Relaxed structures: Ti3MoSi4

Films of Ti3MoSi4 were cut with (010) or (110) faces. Each has the bulk's composition, and bare surfaces. Indices refer to the conventional cell of the ordered crystal (Cmc21). The in-plane lattice was held at the bulk's, and all atoms relaxed.

The (010) surface of Ti3MoSi4 (Cmc21), 9.9 Å film, relaxed in r2SCAN:
32
Lattice="6.3948 0 0 0 7.3241 0 0 0 21.8115" pbc="T T F"
Si 0.282 1.858 6.373
Si 0.282 5.466 6.373
Ti 2.101 0 6.669
Mo 2.07 3.662 6.847
Si 6.083 0 7.724
Ti 4.254 1.857 7.827
Si 6.069 3.662 7.817
Ti 4.254 5.467 7.827
Si 2.941 0 8.984
Ti 1.145 1.828 8.984
Ti 1.145 5.497 8.984
Si 2.922 3.662 9.071
Ti 5.309 0 10.242
Mo 5.291 3.662 10.295
Si 3.505 1.818 10.395
Si 3.505 5.506 10.395
Si 0.308 1.844 11.416
Si 0.308 5.48 11.416
Mo 2.094 0 11.516
Ti 2.112 3.662 11.57
Si 6.12 0 12.74
Ti 4.343 1.835 12.827
Si 6.138 3.662 12.827
Ti 4.343 5.49 12.827
Si 2.871 0 13.995
Ti 1.056 1.805 13.985
Ti 1.056 5.519 13.985
Si 2.886 3.662 14.087
Mo 5.268 0 14.964
Ti 5.298 3.662 15.142
Si 3.479 1.804 15.438
Si 3.479 5.52 15.438

The (010) surface of Ti3MoSi4 (Cmc21), 9.9 Å film, relaxed in PBEsol:
32
Lattice="6.3481 0 0 0 7.3022 0 0 0 21.8115" pbc="T T F"
Si 0.289 1.853 6.382
Si 0.289 5.449 6.382
Ti 2.1 0 6.685
Mo 2.057 3.651 6.855
Si 6.037 0 7.748
Ti 4.216 1.855 7.839
Si 6.023 3.651 7.837
Ti 4.216 5.447 7.839
Si 2.918 0 8.989
Ti 1.131 1.818 8.989
Ti 1.131 5.484 8.989
Si 2.891 3.651 9.076
Ti 5.269 0 10.247
Mo 5.253 3.651 10.296
Si 3.482 1.814 10.407
Si 3.482 5.488 10.407
Si 0.308 1.837 11.405
Si 0.308 5.465 11.405
Mo 2.079 0 11.515
Ti 2.095 3.651 11.564
Si 6.065 0 12.735
Ti 4.305 1.833 12.822
Si 6.092 3.651 12.823
Ti 4.305 5.469 12.822
Si 2.848 0 13.974
Ti 1.042 1.796 13.973
Ti 1.042 5.506 13.973
Si 2.863 3.651 14.063
Mo 5.231 0 14.957
Ti 5.274 3.651 15.126
Si 3.463 1.798 15.429
Si 3.463 5.504 15.429

The (110) surface of Ti3MoSi4 (Cmc21), 11.7 Å film, relaxed in r2SCAN:
32
Lattice="6.3948 0 0 0 6.1533 0 0 0 24.1374" pbc="T T F"
Si 0.166 2.688 6.519
Si 3.094 5.578 6.507
Ti 4.396 1.516 7.376
Mo 5.267 4.662 7.544
Ti 1.069 0.558 7.859
Ti 2.058 3.716 8.018
Si 6.175 2.583 8.821
Si 3.425 5.699 8.819
Si 2.865 1.768 9.38
Si 0.31 4.833 9.489
Ti 5.257 0.689 10.241
Ti 4.33 3.727 10.199
Mo 2.057 5.88 10.936
Ti 1.131 2.781 10.961
Si 3.459 1.724 11.733
Si 6.1 4.756 11.782
Si 0.262 0.848 12.404
Si 2.903 3.969 12.356
Mo 5.254 2.846 13.202
Ti 4.328 5.945 13.176
Ti 2.06 1.884 13.897
Ti 1.133 4.999 13.938
Si 3.508 3.893 14.648
Si 6.063 0.804 14.758
Si 0.228 3.026 15.319
Si 2.977 6.142 15.317
Ti 5.255 5.009 16.119
Ti 4.266 2.015 16.279
Mo 2.069 4.063 16.593
Ti 1.198 1.056 16.762
Si 6.291 3.148 17.63
Si 3.363 6.037 17.618

The (110) surface of Ti3MoSi4 (Cmc21), 11.7 Å film, relaxed in PBEsol:
32
Lattice="6.3481 0 0 0 6.132 0 0 0 24.1374" pbc="T T F"
Si 0.173 2.667 6.534
Si 3.063 5.554 6.519
Ti 4.351 1.519 7.39
Mo 5.216 4.619 7.548
Ti 1.065 0.551 7.872
Ti 2.048 3.695 8.031
Si 6.132 2.555 8.838
Si 3.402 5.67 8.831
Si 2.841 1.76 9.391
Si 0.312 4.815 9.486
Ti 5.216 0.672 10.245
Ti 4.3 3.708 10.204
Mo 2.045 5.858 10.938
Ti 1.124 2.774 10.966
Si 3.439 1.71 11.742
Si 6.056 4.736 11.783
Si 0.265 0.853 12.395
Si 2.882 3.959 12.354
Mo 5.219 2.837 13.199
Ti 4.298 5.921 13.171
Ti 2.042 1.891 13.893
Ti 1.126 4.987 13.933
Si 6.015 0.803 14.747
Si 3.487 3.88 14.651
Si 2.958 0.008 15.3
Si 0.228 3.026 15.306
Ti 5.222 5 16.106
Ti 4.239 2.012 16.266
Mo 2.042 4.076 16.589
Ti 1.177 1.044 16.748
Si 6.237 3.142 17.619
Si 3.347 6.028 17.603
